Crystal record: NdMn2Si3 (I4/mmm)

The starting structure is that of ScNi2Si3 (I4/mmm), with Sc replaced by Nd, and Ni replaced by Mn.

Method
VASP relaxed the atoms and the lattice in PBE, with PBE PAW potentials (Si, Mn_pv, Nd_3), a 520 eV cutoff, Gaussian smearing of 0.1 eV and 7×7×1 k-points along the computed cell's own vectors. The spins are collinear and spin–orbit coupling is left out, so no moment has an orbital part. An atom's moment is the part within a sphere round it, so the atoms' moments needn't add up to the cell's. In a test, such moments on V to Ni lay typically 0.2 to 0.4 μB from measured ordered moments. In a test, a search of spin orders like the one below ended with antiparallel spins for three in four known antiferromagnets, and with parallel ones for seven in eight ferromagnets.

Computing times, on virtual CPUs of a shared Intel Xeon server
Method | k-points | Work | Runs | Total CPU time
PBE (VASP) | 7×7×1 | 1 cell of 24 atoms, relaxed | 8 | 3.3 h
A total includes any relaxation, mostly from another method's geometry, and further runs for band edges, spin states, other properties or references, whose cells and meshes can differ.

The 4f electrons of Nd are frozen in the core, as in Nd³⁺, so no computed moment includes theirs. By Hund's rules the free ion has 3.27 μB, from spin and orbit together, and a crystal's field can lower that. The PBE formation energy is against the pure elements, each relaxed by the same method, and has no fitted corrections. In a test on known compounds, such values lay typically 0.05 eV per atom from measured enthalpies, and over 0.18 in one case of ten. It doesn't show whether the crystal is stable against other compounds.

Structure
The crystal is tetragonal (I4/mmm). Its 24-atom cell in JSON:
{"lattice_angstrom": [[0.0, -3.9978, 0.0], [-3.9978, 0.0, 0.0], [0.0, 0.0, -25.4456]], "species": ["Si", "Si", "Si", "Si", "Si", "Si", "Si", "Si", "Si", "Si", "Si", "Si", "Mn", "Mn", "Mn", "Mn", "Mn", "Mn", "Mn", "Mn", "Nd", "Nd", "Nd", "Nd"], "fractional": [[0.5, 0.0, 0.0468], [0.0, 0.5, 0.0468], [0.0, 0.5, 0.4532], [0.5, 0.5, 0.1938], [0.0, 0.0, 0.3062], [0.5, 0.0, 0.4532], [0.0, 0.5, 0.5468], [0.5, 0.0, 0.5468], [0.5, 0.0, 0.9532], [0.0, 0.0, 0.6938], [0.5, 0.5, 0.8062], [0.0, 0.5, 0.9532], [0.5, 0.0, 0.25], [0.0, 0.5, 0.25], [0.5, 0.5, 0.0949], [0.0, 0.0, 0.4051], [0.0, 0.5, 0.75], [0.5, 0.0, 0.75], [0.0, 0.0, 0.5949], [0.5, 0.5, 0.9051], [0.0, 0.0, 0.1453], [0.5, 0.5, 0.3547], [0.5, 0.5, 0.6453], [0.0, 0.0, 0.8547]]}

Spin moments in μB, without the 4f electrons of Nd, in the same order of atoms:
PBE: −0.03 −0.03 −0.03 −0.09 −0.09 −0.03 0.03 0.03 0.03 0.09 0.09 0.03 2.44 2.44 2.20 2.20 −2.44 −2.44 −2.20 −2.20 0.04 0.04 −0.04 −0.04

Results
Net spin moment of the 24-atom cell, without the 4f electrons of Nd: PBE gives 0.00 μB
Formation energy: PBE gives −0.327 eV/atom
Volume: PBE gives 16.95 Å³ per atom

In PBE the state given has antiparallel spins that cancel, and no gap or one of under 0.1 eV. Its spins started with sizes of 4 μB on Mn. The cell was doubled to hold this order. The crystal was first relaxed from a start with parallel spins, and two other patterns of signs were then tried at that geometry. The lower lay 10 meV per atom of Mn below the first state, so it was relaxed in its turn and is the one given. The first had parallel spins, with a net moment of 19.61 μB for this cell. An order that wasn't tried may lie lower. The relaxation kept the symmetry of the atoms and their starting spins. Any distortions of under 0.02 Å were then averaged out.